Relaxed structures: WMoS3Se

Hydrostatic pressure was applied to WMoS3Se. The atoms and the lattice relaxed at each pressure.

WMoS3Se (P3m1), relaxed in vdW-DF3-opt1 (Quantum ESPRESSO):
{"group": "P3m1", "cell": {"a": 3.192, "c": 12.461}, "sites": [["Mo", "1a", 0, 0, 0.7473], ["S", "1a", 0, 0, 0.3821], ["S", "1c", "2/3", "1/3", 0.6225], ["S", "1c", "2/3", "1/3", 0.872], ["Se", "1a", 0, 0, 0.1188], ["W", "1c", "2/3", "1/3", 0.2575]]}

WMoS3Se (P3m1), at 1 GPa, relaxed in r2SCAN+D3(BJ) (VASP):
{"group": "P3m1", "cell": {"a": 3.192, "c": 12.339}, "sites": [["Mo", "1a", 0, 0, 0.7473], ["S", "1a", 0, 0, 0.3821], ["S", "1c", "2/3", "1/3", 0.6222], ["S", "1c", "2/3", "1/3", 0.8724], ["Se", "1a", 0, 0, 0.1186], ["W", "1c", "2/3", "1/3", 0.2574]]}

WMoS3Se (P3m1), at 1 GPa, relaxed in rev-vdW-DF2 (Quantum ESPRESSO):
{"group": "P3m1", "cell": {"a": 3.193, "c": 12.351}, "sites": [["Mo", "1a", 0, 0, 0.7473], ["S", "1a", 0, 0, 0.3836], ["S", "1c", "2/3", "1/3", 0.621], ["S", "1c", "2/3", "1/3", 0.8734], ["Se", "1a", 0, 0, 0.1172], ["W", "1c", "2/3", "1/3", 0.2575]]}

WMoS3Se (P3m1), at 1 GPa, relaxed in LDA (GPAW):
{"group": "P3m1", "cell": {"a": 3.144, "c": 12.076}, "sites": [["Mo", "1a", 0, 0, 0.7475], ["S", "1a", 0, 0, 0.3849], ["S", "1c", "2/3", "1/3", 0.6197], ["S", "1c", "2/3", "1/3", 0.8751], ["Se", "1a", 0, 0, 0.1154], ["W", "1c", "2/3", "1/3", 0.2574]]}

WMoS3Se (P3m1), at 1 GPa, relaxed in vdW-DF3-opt1 (Quantum ESPRESSO):
{"group": "P3m1", "cell": {"a": 3.183, "c": 12.277}, "sites": [["Mo", "1a", 0, 0, 0.7473], ["S", "1a", 0, 0, 0.3841], ["S", "1c", "2/3", "1/3", 0.6206], ["S", "1c", "2/3", "1/3", 0.8739], ["Se", "1a", 0, 0, 0.1166], ["W", "1c", "2/3", "1/3", 0.2575]]}

WMoS3Se (P3m1), at 1 GPa, relaxed in r2SCAN+rVV10 (VASP):
{"group": "P3m1", "cell": {"a": 3.198, "c": 12.411}, "sites": [["Mo", "1a", 0, 0, 0.7473], ["S", "1a", 0, 0, 0.3816], ["S", "1c", "2/3", "1/3", 0.6227], ["S", "1c", "2/3", "1/3", 0.8719], ["Se", "1a", 0, 0, 0.1192], ["W", "1c", "2/3", "1/3", 0.2574]]}

WMoS3Se (P3m1), at 2 GPa, relaxed in r2SCAN+D3(BJ) (VASP):
{"group": "P3m1", "cell": {"a": 3.184, "c": 12.201}, "sites": [["Mo", "1a", 0, 0, 0.7474], ["S", "1a", 0, 0, 0.3836], ["S", "1c", "2/3", "1/3", 0.6207], ["S", "1c", "2/3", "1/3", 0.8739], ["Se", "1a", 0, 0, 0.117], ["W", "1c", "2/3", "1/3", 0.2574]]}

WMoS3Se (P3m1), at 2 GPa, relaxed in rev-vdW-DF2 (Quantum ESPRESSO):
{"group": "P3m1", "cell": {"a": 3.184, "c": 12.207}, "sites": [["Mo", "1a", 0, 0, 0.7473], ["S", "1a", 0, 0, 0.3852], ["S", "1c", "2/3", "1/3", 0.6195], ["S", "1c", "2/3", "1/3", 0.8749], ["Se", "1a", 0, 0, 0.1155], ["W", "1c", "2/3", "1/3", 0.2576]]}

WMoS3Se (P3m1), at 2 GPa, relaxed in LDA (GPAW):
{"group": "P3m1", "cell": {"a": 3.136, "c": 11.948}, "sites": [["Mo", "1a", 0, 0, 0.7475], ["S", "1a", 0, 0, 0.3864], ["S", "1c", "2/3", "1/3", 0.6182], ["S", "1c", "2/3", "1/3", 0.8765], ["Se", "1a", 0, 0, 0.1138], ["W", "1c", "2/3", "1/3", 0.2575]]}

WMoS3Se (P3m1), at 2 GPa, relaxed in vdW-DF3-opt1 (Quantum ESPRESSO):
{"group": "P3m1", "cell": {"a": 3.174, "c": 12.138}, "sites": [["Mo", "1a", 0, 0, 0.7474], ["S", "1a", 0, 0, 0.3856], ["S", "1c", "2/3", "1/3", 0.6191], ["S", "1c", "2/3", "1/3", 0.8754], ["Se", "1a", 0, 0, 0.115], ["W", "1c", "2/3", "1/3", 0.2575]]}

WMoS3Se (P3m1), at 2 GPa, relaxed in r2SCAN+rVV10 (VASP):
{"group": "P3m1", "cell": {"a": 3.19, "c": 12.265}, "sites": [["Mo", "1a", 0, 0, 0.7473], ["S", "1a", 0, 0, 0.3831], ["S", "1c", "2/3", "1/3", 0.6212], ["S", "1c", "2/3", "1/3", 0.8734], ["Se", "1a", 0, 0, 0.1175], ["W", "1c", "2/3", "1/3", 0.2574]]}

WMoS3Se (P3m1), at 4 GPa, relaxed in r2SCAN+D3(BJ) (VASP):
{"group": "P3m1", "cell": {"a": 3.168, "c": 11.995}, "sites": [["Mo", "1a", 0, 0, 0.7474], ["S", "1a", 0, 0, 0.386], ["S", "1c", "2/3", "1/3", 0.6185], ["S", "1c", "2/3", "1/3", 0.8761], ["Se", "1a", 0, 0, 0.1145], ["W", "1c", "2/3", "1/3", 0.2575]]}

WMoS3Se (P3m1), at 4 GPa, relaxed in rev-vdW-DF2 (Quantum ESPRESSO):
{"group": "P3m1", "cell": {"a": 3.168, "c": 11.995}, "sites": [["Mo", "1a", 0, 0, 0.7473], ["S", "1a", 0, 0, 0.3876], ["S", "1c", "2/3", "1/3", 0.6172], ["S", "1c", "2/3", "1/3", 0.8773], ["Se", "1a", 0, 0, 0.1129], ["W", "1c", "2/3", "1/3", 0.2576]]}

WMoS3Se (P3m1), at 4 GPa, relaxed in LDA (GPAW):
{"group": "P3m1", "cell": {"a": 3.121, "c": 11.759}, "sites": [["Mo", "1a", 0, 0, 0.7475], ["S", "1a", 0, 0, 0.3887], ["S", "1c", "2/3", "1/3", 0.616], ["S", "1c", "2/3", "1/3", 0.8787], ["Se", "1a", 0, 0, 0.1114], ["W", "1c", "2/3", "1/3", 0.2576]]}

WMoS3Se (P3m1), at 4 GPa, relaxed in vdW-DF3-opt1 (Quantum ESPRESSO):
{"group": "P3m1", "cell": {"a": 3.158, "c": 11.935}, "sites": [["Mo", "1a", 0, 0, 0.7474], ["S", "1a", 0, 0, 0.388], ["S", "1c", "2/3", "1/3", 0.6168], ["S", "1c", "2/3", "1/3", 0.8777], ["Se", "1a", 0, 0, 0.1124], ["W", "1c", "2/3", "1/3", 0.2576]]}

WMoS3Se (P3m1), at 4 GPa, relaxed in r2SCAN+rVV10 (VASP):
{"group": "P3m1", "cell": {"a": 3.174, "c": 12.048}, "sites": [["Mo", "1a", 0, 0, 0.7473], ["S", "1a", 0, 0, 0.3856], ["S", "1c", "2/3", "1/3", 0.6188], ["S", "1c", "2/3", "1/3", 0.8757], ["Se", "1a", 0, 0, 0.115], ["W", "1c", "2/3", "1/3", 0.2575]]}
